Relaxed structures: Zr3Nb2Ge3

One point defect at a time was put into Zr3Nb2Ge3: Ge vacancy; Nb vacancy; Zr-on-Nb antisite. The perfect cell has 32 atoms. Its lattice was held, and the atoms relaxed.

Zr3Nb2Ge3 (P63/mcm), relaxed in r2SCAN:
{"group": "P6_3/mcm", "cell": {"a": 7.943, "c": 5.448}, "sites": [["Ge", "6g", 0, 0.3906, 0.75], ["Nb", "4d", "1/3", "2/3", 0], ["Zr", "6g", 0, 0.2569, 0.25]]}

Zr3Nb2Ge3 (P63/mcm), relaxed in PBEsol:
{"group": "P6_3/mcm", "cell": {"a": 7.876, "c": 5.396}, "sites": [["Ge", "6g", 0, 0.3921, 0.75], ["Nb", "4d", "1/3", "2/3", 0], ["Zr", "6g", 0, 0.2551, 0.25]]}

Zr3Nb2Ge3 (P63/mcm), relaxed in r2SCAN+D3(BJ):
{"group": "P6_3/mcm", "cell": {"a": 7.904, "c": 5.418}, "sites": [["Ge", "6g", 0, 0.3912, 0.25], ["Nb", "4d", "1/3", "2/3", 0], ["Zr", "6g", 0, 0.2558, 0.75]]}

A neutral Ge vacancy in Zr3Nb2Ge3 (P63/mcm), 32-atom cell, relaxed in r2SCAN:
{"group": "Amm2", "cell": {"a": 10.895, "b": 13.757, "c": 7.943}, "sites": [["Ge", "2b", 0.5, 0, 0.6077], ["Ge", "4c", 0.2489, 0, 0.3946], ["Ge", "4d", 0, 0.1896, 0.1921], ["Ge", "4e", 0.5, 0.1956, 0.1942], ["Ge", "8f", 0.2512, 0.1949, 0.8023], ["Nb", "8f", 0.1247, 0.1723, 0.5002], ["Nb", "8f", 0.3757, 0.1676, 0.4987], ["Zr", "2a", 0, 0, 0.3128], ["Zr", "2b", 0.5, 0, 0.2567], ["Zr", "4c", 0.2497, 0, 0.7397], ["Zr", "4d", 0, 0.1241, 0.8606], ["Zr", "4e", 0.5, 0.1277, 0.8709], ["Zr", "8f", 0.2496, 0.127, 0.1265]]}

A neutral Ge vacancy in Zr3Nb2Ge3 (P63/mcm), 32-atom cell, relaxed in PBEsol:
{"group": "Amm2", "cell": {"a": 10.793, "b": 13.642, "c": 7.876}, "sites": [["Ge", "2b", 0.5, 0, 0.6056], ["Ge", "4c", 0.2495, 0, 0.3958], ["Ge", "4d", 0, 0.1905, 0.1929], ["Ge", "4e", 0.5, 0.1962, 0.1946], ["Ge", "8f", 0.2512, 0.1957, 0.8018], ["Nb", "8f", 0.1245, 0.1718, 0.5005], ["Nb", "8f", 0.3755, 0.1676, 0.4986], ["Zr", "2a", 0, 0, 0.3111], ["Zr", "2b", 0.5, 0, 0.2542], ["Zr", "4c", 0.2498, 0, 0.7417], ["Zr", "4d", 0, 0.1234, 0.8613], ["Zr", "4e", 0.5, 0.1269, 0.8713], ["Zr", "8f", 0.2492, 0.126, 0.1257]]}

A neutral Ge vacancy in Zr3Nb2Ge3 (P63/mcm), 32-atom cell, relaxed in r2SCAN+D3(BJ):
{"group": "Amm2", "cell": {"a": 10.836, "b": 13.689, "c": 7.904}, "sites": [["Ge", "2b", 0.5, 0, 0.3929], ["Ge", "4c", 0.2489, 0, 0.605], ["Ge", "4d", 0, 0.19, 0.8077], ["Ge", "4e", 0.5, 0.1958, 0.8055], ["Ge", "8f", 0.2511, 0.1953, 0.1978], ["Nb", "8f", 0.1246, 0.1719, 0.4997], ["Nb", "8f", 0.3756, 0.1676, 0.5013], ["Zr", "2a", 0, 0, 0.6892], ["Zr", "2b", 0.5, 0, 0.7445], ["Zr", "4c", 0.2496, 0, 0.2594], ["Zr", "4d", 0, 0.1234, 0.1388], ["Zr", "4e", 0.5, 0.1272, 0.1286], ["Zr", "8f", 0.2495, 0.1265, 0.874]]}

A neutral Nb vacancy in Zr3Nb2Ge3 (P63/mcm), 32-atom cell, relaxed in r2SCAN:
{"group": "P312", "cell": {"a": 7.943, "c": 10.895}, "sites": [["Ge", "6l", 0.0012, 0.3925, 0.8747], ["Ge", "6l", 0.0015, 0.3917, 0.3754], ["Nb", "1d", "1/3", "2/3", 0.5], ["Nb", "1e", "2/3", "1/3", 0], ["Nb", "1f", "2/3", "1/3", 0.5], ["Nb", "2h", "1/3", "2/3", 0.2448], ["Nb", "2i", "2/3", "1/3", 0.2514], ["Zr", "6l", 0.2568, 0.0008, 0.625], ["Zr", "6l", 0.2575, 0.0004, 0.126]]}

A neutral Nb vacancy in Zr3Nb2Ge3 (P63/mcm), 32-atom cell, relaxed in PBEsol:
{"group": "P312", "cell": {"a": 7.876, "c": 10.793}, "sites": [["Ge", "6l", 0.0016, 0.3934, 0.3753], ["Ge", "6l", 0.0023, 0.3952, 0.8758], ["Nb", "1d", "1/3", "2/3", 0.5], ["Nb", "1e", "2/3", "1/3", 0], ["Nb", "1f", "2/3", "1/3", 0.5], ["Nb", "2h", "1/3", "2/3", 0.2444], ["Nb", "2i", "2/3", "1/3", 0.2509], ["Zr", "6l", 0.2551, 0.0013, 0.1265], ["Zr", "6l", 0.2552, 0.0008, 0.6252]]}

A neutral Nb vacancy in Zr3Nb2Ge3 (P63/mcm), 32-atom cell, relaxed in r2SCAN+D3(BJ):
{"group": "P312", "cell": {"a": 7.904, "c": 10.836}, "sites": [["Ge", "6l", 0.0016, 0.3924, 0.3754], ["Ge", "6l", 0.0018, 0.3936, 0.8752], ["Nb", "1d", "1/3", "2/3", 0.5], ["Nb", "1e", "2/3", "1/3", 0], ["Nb", "1f", "2/3", "1/3", 0.5], ["Nb", "2h", "1/3", "2/3", 0.2443], ["Nb", "2i", "2/3", "1/3", 0.2513], ["Zr", "6l", 0.2558, 0.0008, 0.6251], ["Zr", "6l", 0.2564, 0.0006, 0.126]]}

A neutral Zr-on-Nb antisite in Zr3Nb2Ge3 (P63/mcm), 32-atom cell, relaxed in r2SCAN:
{"group": "P312", "cell": {"a": 7.943, "c": 10.895}, "sites": [["Ge", "6l", 0.3909, 0.0006, 0.3754], ["Ge", "6l", 0.3916, 0.0022, 0.8725], ["Nb", "1d", "1/3", "2/3", 0.5], ["Nb", "1e", "2/3", "1/3", 0], ["Nb", "1f", "2/3", "1/3", 0.5], ["Nb", "2h", "1/3", "2/3", 0.2531], ["Nb", "2i", "2/3", "1/3", 0.2507], ["Zr", "1c", "1/3", "2/3", 0], ["Zr", "6l", 0.0001, 0.2566, 0.6246], ["Zr", "6l", 0.2556, 0.0001, 0.1259]]}

A neutral Zr-on-Nb antisite in Zr3Nb2Ge3 (P63/mcm), 32-atom cell, relaxed in PBEsol:
{"group": "P312", "cell": {"a": 7.876, "c": 10.793}, "sites": [["Ge", "6l", 0.3924, 0.0005, 0.3754], ["Ge", "6l", 0.3931, 0.0023, 0.8724], ["Nb", "1d", "1/3", "2/3", 0.5], ["Nb", "1e", "2/3", "1/3", 0], ["Nb", "1f", "2/3", "1/3", 0.5], ["Nb", "2h", "1/3", "2/3", 0.2528], ["Nb", "2i", "2/3", "1/3", 0.2507], ["Zr", "1c", "1/3", "2/3", 0], ["Zr", "6l", 0, 0.2549, 0.6245], ["Zr", "6l", 0.254, 0, 0.1258]]}

A neutral Zr-on-Nb antisite in Zr3Nb2Ge3 (P63/mcm), 32-atom cell, relaxed in r2SCAN+D3(BJ):
{"group": "P312", "cell": {"a": 7.904, "c": 10.836}, "sites": [["Ge", "6l", 0.3915, 0.0006, 0.3754], ["Ge", "6l", 0.3922, 0.0022, 0.8725], ["Nb", "1d", "1/3", "2/3", 0.5], ["Nb", "1e", "2/3", "1/3", 0], ["Nb", "1f", "2/3", "1/3", 0.5], ["Nb", "2h", "1/3", "2/3", 0.253], ["Nb", "2i", "2/3", "1/3", 0.2507], ["Zr", "1c", "1/3", "2/3", 0], ["Zr", "6l", 0.0001, 0.2556, 0.6246], ["Zr", "6l", 0.2546, 0, 0.1259]]}
